Relaxed structures: Zr4CN

Films of Zr4CN were cut with (010) or (100) faces. Each has the bulk's composition, and bare surfaces. Indices refer to the conventional cell of the ordered crystal (Cmmm). On the tetragonal axes of the simpler crystal in which C and N aren't told apart, (010) is of the type {110} and (100) is of the type {110}. The in-plane lattice was held at the bulk's, and all atoms relaxed.

The (100) surface of Zr4CN (Cmmm), 7.6 Å film, relaxed in PBEsol (Quantum ESPRESSO):
12
Lattice="3.3204 0 0 0 7.6564 0 0 0 19.9046" pbc="T T F"
Zr 1.66 3.828 6.689
C 1.66 0 8
Zr 0 1.554 8.008
Zr 0 6.102 8.008
N 0 3.828 8.105
Zr 1.66 3.828 9.617
Zr 1.66 0 10.288
N 0 0 11.8
Zr 0 2.274 11.896
C 1.66 3.828 11.904
Zr 0 5.383 11.896
Zr 1.66 0 13.216
